Relaxed structures: Rb2PdSSe

The S and Se atoms of Rb2PdSSe were arranged in different patterns on the sites that they share. All patterns used one cell of 20 atoms with 8 of these sites, and the atoms and the lattice relaxed.

Rb2PdSSe (Imm2), relaxed in HSE06 (VASP):
{"group": "Imm2", "cell": {"a": 3.721, "b": 10.071, "c": 7.535}, "sites": [["Pd", "2a", 0, 0, 0.4793], ["Rb", "4d", 0, 0.1909, 0.0002], ["S", "2b", 0, 0.5, 0.779], ["Se", "2b", 0, 0.5, 0.1969]]}

Rb2PdSSe (Imm2), relaxed in PBEsol (VASP):
{"group": "Imm2", "cell": {"a": 3.71, "b": 9.94, "c": 7.362}, "sites": [["Pd", "2a", 0, 0, 0.4784], ["Rb", "4d", 0, 0.1919, 0.0003], ["S", "2b", 0, 0.5, 0.7769], ["Se", "2b", 0, 0.5, 0.1997]]}

Rb2PdSSe (C2/m), C2/m order with 100% unlike pairs, relaxed in HSE06 (VASP):
{"group": "C2/m", "cell": {"a": 8.412, "b": 10.055, "c": 7.449, "beta": 116.33}, "sites": [["Pd", "2b", 0, 0.5, 0], ["Pd", "2d", 0, 0.5, 0.5], ["Rb", "8j", 0.0012, 0.1921, 0.7576], ["S", "4i", 0.1988, 0.5, 0.8496], ["Se", "4i", 0.2183, 0.5, 0.3594]]}

Rb2PdSSe (C2/m), C2/m order with 100% unlike pairs, relaxed in PBEsol (VASP):
{"group": "C2/m", "cell": {"a": 8.245, "b": 9.925, "c": 7.432, "beta": 116.82}, "sites": [["Pd", "2b", 0, 0.5, 0], ["Pd", "2d", 0, 0.5, 0.5], ["Rb", "8j", 0.0008, 0.193, 0.7586], ["S", "4i", 0.2005, 0.5, 0.8502], ["Se", "4i", 0.2217, 0.5, 0.361]]}

Rb2PdSSe (C2/m), C2/m order with 100% unlike pairs, relaxed in r2SCAN (VASP):
{"group": "C2/m", "cell": {"a": 8.398, "b": 10.003, "c": 7.459, "beta": 116.41}, "sites": [["Pd", "2b", 0, 0.5, 0], ["Pd", "2d", 0, 0.5, 0.5], ["Rb", "8j", 0.0011, 0.1928, 0.7586], ["S", "4i", 0.2009, 0.5, 0.8505], ["Se", "4i", 0.2204, 0.5, 0.3605]]}

Rb2PdSSe (Cm), relaxed in PBEsol (VASP):
{"group": "Cm", "cell": {"a": 13.359, "b": 9.927, "c": 8.25, "beta": 96.72}, "sites": [["Pd", "2a", 0.1145, 0, 0.6367], ["Pd", "2a", 0.1178, 0.5, 0.1504], ["Pd", "2a", 0.3698, 0.5, 0.3976], ["Pd", "2a", 0.3701, 0, 0.8984], ["Rb", "4b", 0.2433, 0.1919, 0.2673], ["Rb", "4b", 0.2485, 0.3095, 0.7577], ["Rb", "4b", 0.493, 0.3061, 0.0176], ["Rb", "4b", 0.4984, 0.1939, 0.508], ["S", "2a", 0.043, 0, 0.3606], ["S", "2a", 0.1942, 0.5, 0.4255], ["S", "2a", 0.4419, 0, 0.1756], ["S", "2a", 0.4422, 0.5, 0.6734], ["Se", "2a", 0.05, 0.5, 0.8589], ["Se", "2a", 0.1879, 0, 0.9268], ["Se", "2a", 0.2971, 0.5, 0.1083], ["Se", "2a", 0.298, 0, 0.6076]]}

Rb2PdSSe (C2/m), C2/m order with 50% unlike pairs, relaxed in PBEsol (VASP):
{"group": "C2/m", "cell": {"a": 13.353, "b": 9.933, "c": 8.235, "beta": 96.56}, "sites": [["Pd", "4i", 0.1211, 0, 0.1235], ["Pd", "4i", 0.1292, 0.5, 0.6262], ["Rb", "4g", 0, 0.2995, 0], ["Rb", "4h", 0, 0.1851, 0.5], ["Rb", "8j", 0.2465, 0.1929, 0.7417], ["S", "4i", 0.053, 0, 0.8447], ["S", "4i", 0.1951, 0, 0.4002], ["Se", "4i", 0.0524, 0.5, 0.3381], ["Se", "4i", 0.1988, 0.5, 0.9169]]}

Rb2PdSSe (C2/m), C2/m order with 50% unlike pairs, relaxed in r2SCAN (VASP):
{"group": "C2/m", "cell": {"a": 13.477, "b": 10.011, "c": 8.385, "beta": 97.45}, "sites": [["Pd", "4i", 0.1213, 0, 0.1234], ["Pd", "4i", 0.129, 0.5, 0.6264], ["Rb", "4g", 0, 0.3, 0], ["Rb", "4h", 0, 0.1852, 0.5], ["Rb", "8j", 0.2465, 0.1927, 0.7418], ["S", "4i", 0.0528, 0, 0.8448], ["S", "4i", 0.1953, 0, 0.4004], ["Se", "4i", 0.0524, 0.5, 0.3387], ["Se", "4i", 0.1989, 0.5, 0.9162]]}
